Relaxed structures: La4AuBr5

In La4AuBr5, one Br atom in 15 (site 2 of 3) was replaced by Te or I. All runs used one cell of 30 atoms, in which the atoms and the lattice relaxed.

Te substituting for Br (site 2 of 3) in La4AuBr5 (C2/m), 1 in 15, relaxed in r2SCAN:
30
Lattice="-2.1591 4.3628 8.5647 -9.7078 6.5422 0.2045 -9.71 -6.5456 0.2037" pbc="T T T"
Au -9.724 -2.178 0.209
Au -9.72 2.177 0.208
Au -9.704 6.543 0.231
La -6.901 -2.187 0.996
La -6.897 2.162 0.988
La -16.596 0.014 1.272
Br -3.646 2.182 1.311
Br -13.34 -0.002 1.518
Br -13.355 4.36 1.556
La -10.239 -4.357 2.199
La -10.229 -0.011 2.2
La -10.221 4.363 2.202
Br -7.194 -0.004 3.109
Br -7.221 4.31 3.103
Br -16.954 2.229 3.333
Br -10.611 -2.2 4.533
Br -10.601 2.193 4.53
Br -10.803 6.549 4.499
Te -14.416 -0.011 5.672
Br -4.67 2.129 5.659
Br -14.391 4.424 5.864
La -11.389 -0.005 6.743
La -11.373 4.356 6.782
La -11.361 8.735 6.798
Br -8.243 4.338 7.445
Br -8.224 -0.019 7.485
Br -17.961 2.215 7.697
La -5.002 4.387 7.705
La -14.724 2.151 7.894
La -14.704 6.55 8.007

Te substituting for Br (site 2 of 3) in La4AuBr5 (C2/m), 1 in 15, relaxed in PBEsol (doubtful: it relaxed to a cell whose proportions differ from the given one's by over 8%):
30
Lattice="-1.983 4.1196 8.6383 -9.3339 6.1783 0.1005 -9.3333 -6.1773 0.099" pbc="T T T"
Au -9.312 -2.05 0.105
Au -9.348 2.053 0.118
Au -18.653 0 0.214
La -6.296 -2.11 0.697
La -6.355 2.006 0.685
La -15.646 0.103 0.821
Br -3.407 2.064 1.558
Br -12.736 -0.015 1.799
Br -12.734 4.131 1.83
La -9.68 -4.11 2.129
La -9.672 -0.014 2.149
La -9.655 4.129 2.142
Br -6.716 4.104 2.823
Br -6.74 -0.012 2.882
Br -16.124 2.088 3.04
Br -10.23 -2.082 4.447
Br -10.213 2.073 4.442
Br -10.319 6.19 4.428
Te -13.995 -0.004 5.825
Br -4.561 1.968 5.848
Br -13.91 4.219 5.958
La -11.009 0 6.677
La -10.996 4.125 6.702
La -10.992 8.234 6.721
Br -7.9 0.004 7.05
Br -7.942 4.083 7.083
Br -17.276 2.093 7.264
La -5.006 4.057 7.983
La -14.321 2.108 8.069
La -14.368 6.195 8.217

I substituting for Br (site 2 of 3) in La4AuBr5 (C2/m), 1 in 15, relaxed in r2SCAN:
30
Lattice="-2.0258 4.2654 8.7125 -9.5634 6.3926 0.0974 -9.5721 -6.406 0.0967" pbc="T T T"
Au -9.567 -2.134 0.098
Au -9.564 2.124 0.102
Au -9.56 6.39 0.105
La -6.663 -2.122 0.796
La -6.662 2.106 0.784
La -16.233 -0.018 0.905
Br -3.573 2.138 1.531
Br -13.135 0.004 1.62
Br -13.135 4.251 1.644
La -9.997 -4.269 2.119
La -9.987 -0.007 2.133
La -9.983 4.255 2.131
Br -6.994 -0.004 2.985
Br -6.991 4.237 2.963
Br -16.567 2.135 3.063
Br -10.54 -2.146 4.466
Br -10.534 2.128 4.468
Br -10.568 6.396 4.457
I -14.255 -0.011 5.675
Br -4.604 2.121 5.847
Br -14.179 4.278 5.949
La -11.145 -0.008 6.792
La -11.182 4.26 6.78
La -11.178 8.527 6.787
Br -8.016 -0.01 7.323
Br -8.026 4.249 7.29
Br -17.598 2.125 7.415
La -4.939 4.256 8.042
La -14.505 2.132 8.13
La -14.495 6.403 8.131

I substituting for Br (site 2 of 3) in La4AuBr5 (C2/m), 1 in 15, relaxed in PBEsol (doubtful: it relaxed to a cell whose proportions differ from the given one's by over 8%):
30
Lattice="-1.9042 4.0693 8.7226 -9.273 6.1014 0.0303 -9.277 -6.1075 0.0299" pbc="T T T"
Au -9.276 -2.035 0.033
Au -9.257 2.037 0.031
Au -9.282 6.095 0.038
La -6.241 -1.949 0.619
La -6.213 2.009 0.599
La -15.536 -0.074 0.655
Br -12.656 -0.001 1.694
Br -3.382 2.027 1.749
Br -12.662 4.072 1.769
La -9.599 -4.072 2.076
La -9.6 0.002 2.083
La -9.599 4.06 2.092
Br -15.947 2.034 2.805
Br -6.697 4.036 2.842
Br -6.707 0.02 2.865
Br -10.186 -2.037 4.398
Br -10.197 2.029 4.405
Br -10.221 6.103 4.396
I -13.835 -0.017 5.67
Br -4.491 2.028 5.931
Br -13.789 4.085 6.017
La -10.818 -0.007 6.715
La -10.866 4.065 6.706
La -10.858 8.144 6.699
Br -7.801 4.066 7.016
Br -7.785 -0.004 7.14
Br -17.074 2.028 7.074
La -14.225 1.968 8.185
La -4.97 4.082 8.161
La -14.184 6.154 8.195
